Relaxed structures: HgF2

A uniaxial stress strained HgF2 along [100]. Positive strain is tensile. The atoms and the rest of the lattice relaxed, so that the only stress is the imposed one.

HgF2 (Pnma), +1% uniaxial strain along [100], relaxed in HSE06:
{"group": "Pnma", "cell": {"a": 5.941, "b": 3.774, "c": 7.416}, "sites": [["F", "4c", 0.0105, 0.25, 0.3558], ["F", "4c", 0.1246, 0.75, 0.098], ["Hg", "4c", 0.2437, 0.75, 0.4065]]}

HgF2 (Pnma), +1% uniaxial strain along [100], relaxed in PBEsol:
{"group": "Pnma", "cell": {"a": 5.986, "b": 3.661, "c": 7.124}, "sites": [["F", "4c", 0.0155, 0.75, 0.6623], ["F", "4c", 0.1383, 0.75, 0.081], ["Hg", "4c", 0.2425, 0.75, 0.392]]}

HgF2 (Pnma), +1% uniaxial strain along [100], relaxed in r2SCAN:
{"group": "Pnma", "cell": {"a": 6.043, "b": 3.64, "c": 7.079}, "sites": [["F", "4c", 0.0221, 0.75, 0.6655], ["F", "4c", 0.1411, 0.75, 0.076], ["Hg", "4c", 0.2436, 0.75, 0.3873]]}

HgF2 (Pnma), +2% uniaxial strain along [100], relaxed in HSE06:
{"group": "Pnma", "cell": {"a": 6.0, "b": 3.75, "c": 7.346}, "sites": [["F", "4c", 0.0078, 0.25, 0.3535], ["F", "4c", 0.1263, 0.75, 0.0951], ["Hg", "4c", 0.2441, 0.75, 0.405]]}

HgF2 (Pnma), +2% uniaxial strain along [100], relaxed in PBEsol:
{"group": "Pnma", "cell": {"a": 6.045, "b": 3.644, "c": 7.079}, "sites": [["F", "4c", 0.0189, 0.75, 0.6633], ["F", "4c", 0.1389, 0.75, 0.079], ["Hg", "4c", 0.2424, 0.75, 0.3903]]}

HgF2 (Pnma), +2% uniaxial strain along [100], relaxed in r2SCAN:
{"group": "Pnma", "cell": {"a": 6.103, "b": 3.624, "c": 7.049}, "sites": [["F", "4c", 0.0242, 0.75, 0.6658], ["F", "4c", 0.141, 0.75, 0.0749], ["Hg", "4c", 0.2437, 0.75, 0.3862]]}

HgF2 (Pnma), +3% uniaxial strain along [100], relaxed in HSE06 (doubtful: two programs disagree under PBEsol):
{"group": "Pnma", "cell": {"a": 6.058, "b": 3.722, "c": 7.215}, "sites": [["F", "4c", 0.002, 0.75, 0.6521], ["F", "4c", 0.1315, 0.75, 0.0894], ["Hg", "4c", 0.2439, 0.75, 0.4004]]}

HgF2 (Pnma), +3% uniaxial strain along [100], relaxed in PBEsol (doubtful: two programs disagree under PBEsol):
{"group": "Pnma", "cell": {"a": 6.104, "b": 3.628, "c": 7.039}, "sites": [["F", "4c", 0.0223, 0.75, 0.6643], ["F", "4c", 0.1394, 0.75, 0.0773], ["Hg", "4c", 0.2422, 0.75, 0.3887]]}

HgF2 (Pnma), +3% uniaxial strain along [100], relaxed in r2SCAN (doubtful: two programs disagree under PBEsol):
{"group": "Pnma", "cell": {"a": 6.163, "b": 3.609, "c": 7.022}, "sites": [["F", "4c", 0.0265, 0.75, 0.666], ["F", "4c", 0.1411, 0.75, 0.0739], ["Hg", "4c", 0.2436, 0.75, 0.385]]}

HgF2 (Pnma), +3% uniaxial strain along [100], other dimensions held, relaxed in HSE06:
{"group": "Pnma", "cell": {"a": 6.058, "b": 3.792, "c": 7.473}, "sites": [["F", "4c", 0.0218, 0.25, 0.3624], ["F", "4c", 0.1173, 0.75, 0.1023], ["Hg", "4c", 0.2447, 0.75, 0.4129]]}

HgF2 (Pnma), +3% uniaxial strain along [100], other dimensions held, relaxed in PBEsol:
{"group": "Pnma", "cell": {"a": 6.104, "b": 3.679, "c": 7.173}, "sites": [["F", "4c", 0.0082, 0.75, 0.6573], ["F", "4c", 0.1348, 0.75, 0.0849], ["Hg", "4c", 0.2429, 0.75, 0.3965]]}

HgF2 (Pnma), +3% uniaxial strain along [100], other dimensions held, relaxed in r2SCAN:
{"group": "Pnma", "cell": {"a": 6.163, "b": 3.656, "c": 7.11}, "sites": [["F", "4c", 0.0195, 0.75, 0.6623], ["F", "4c", 0.1395, 0.75, 0.0781], ["Hg", "4c", 0.2433, 0.75, 0.3896]]}
